Relaxed structures: Pd2B

In Pd2B, every B atom was replaced by C, Al or Ga. Each began in the structure of Pd2B, and the atoms and the lattice relaxed within its symmetry.

Pd2B (I4/mcm), unstable to distortion according to a learned potential, relaxed in PBEsol (GPAW):
{"group": "I4/mcm", "cell": {"a": 5.361, "c": 4.824}, "sites": [["B", "4a", 0, 0, 0.25], ["Pd", "8h", 0.1756, 0.3244, 0.5]]}

Pd2B (I4/mcm), unstable to distortion according to a learned potential, relaxed in mBEEF (VASP):
{"group": "I4/mcm", "cell": {"a": 5.339, "c": 4.854}, "sites": [["B", "4a", 0, 0, 0.25], ["Pd", "8h", 0.1782, 0.3218, 0.5]]}

Pd2Al (I4/mcm), relaxed in PBEsol (GPAW):
{"group": "I4/mcm", "cell": {"a": 5.769, "c": 5.264}, "sites": [["Al", "4a", 0, 0, 0.25], ["Pd", "8h", 0.1632, 0.3368, 0.5]]}

Pd2Al (I4/mcm), relaxed in mBEEF (VASP):
{"group": "I4/mcm", "cell": {"a": 5.745, "c": 5.312}, "sites": [["Al", "4a", 0, 0, 0.25], ["Pd", "8h", 0.1658, 0.3342, 0.5]]}

Pd2Al (I4/mcm), relaxed in HSE06 (our DFT code):
{"group": "I4/mcm", "cell": {"a": 5.778, "c": 5.316}, "sites": [["Al", "4a", 0, 0, 0.25], ["Pd", "8h", 0.1652, 0.3348, 0.5]]}

Pd2Ga (I4/mcm), relaxed in r2SCAN (our DFT code):
{"group": "I4/mcm", "cell": {"a": 5.843, "c": 5.272}, "sites": [["Ga", "4a", 0, 0, 0.25], ["Pd", "8h", 0.1634, 0.3366, 0.5]]}

Pd2Ga (I4/mcm), relaxed in mBEEF (VASP):
{"group": "I4/mcm", "cell": {"a": 5.825, "c": 5.243}, "sites": [["Ga", "4a", 0, 0, 0.25], ["Pd", "8h", 0.1642, 0.3358, 0.5]]}

Pd2Ga (I4/mcm), relaxed in HSE06 (our DFT code):
{"group": "I4/mcm", "cell": {"a": 5.826, "c": 5.331}, "sites": [["Ga", "4a", 0, 0, 0.25], ["Pd", "8h", 0.1645, 0.3355, 0.5]]}

Pd2C (I4/mcm), held on the lattice of Pd2B, relaxed in PBEsol (GPAW):
{"group": "I4/mcm", "cell": {"a": 5.36, "c": 4.824}, "sites": [["C", "4a", 0, 0, 0.25], ["Pd", "8h", 0.1796, 0.3204, 0.5]]}

Pd2C (I4/mcm), held on the lattice of Pd2B, relaxed in r2SCAN (our DFT code):
{"group": "I4/mcm", "cell": {"a": 5.385, "c": 4.859}, "sites": [["C", "4a", 0, 0, 0.25], ["Pd", "8h", 0.1805, 0.3195, 0.5]]}

Pd2C (I4/mcm), held on the lattice of Pd2B, relaxed in mBEEF (VASP):
{"group": "I4/mcm", "cell": {"a": 5.34, "c": 4.854}, "sites": [["C", "4a", 0, 0, 0.25], ["Pd", "8h", 0.1824, 0.3176, 0.5]]}

Pd2C (I4/mcm), held on the lattice of Pd2B, relaxed in HSE06 (our DFT code):
{"group": "I4/mcm", "cell": {"a": 5.372, "c": 4.838}, "sites": [["C", "4a", 0, 0, 0.25], ["Pd", "8h", 0.1824, 0.3176, 0.5]]}
